Relaxed structures: K2TiCl6

In K2TiCl6, every Ti atom was replaced by Mo or Sn. Each began in the structure of K2TiCl6, and the atoms and the lattice relaxed within its symmetry.

K2TiCl6 (Fm-3m), relaxed in PBEsol (VASP):
{"group": "Fm-3m", "cell": {"a": 9.715}, "sites": [["Cl", "24e", 0, 0, 0.2402], ["K", "8c", 0.25, 0.25, 0.25], ["Ti", "4a", 0, 0, 0]]}

K2MoCl6 (Fm-3m), spin-polarized, relaxed in PBEsol (VASP):
{"group": "Fm-3m", "cell": {"a": 9.725}, "sites": [["Cl", "24e", 0, 0, 0.2432], ["K", "8c", 0.25, 0.25, 0.25], ["Mo", "4a", 0, 0, 0]]}

K2SnCl6 (Fm-3m), unstable to distortion according to a learned potential, relaxed in PBEsol (VASP):
{"group": "Fm-3m", "cell": {"a": 9.946}, "sites": [["Cl", "24e", 0, 0, 0.2453], ["K", "8c", 0.25, 0.25, 0.25], ["Sn", "4a", 0, 0, 0]]}
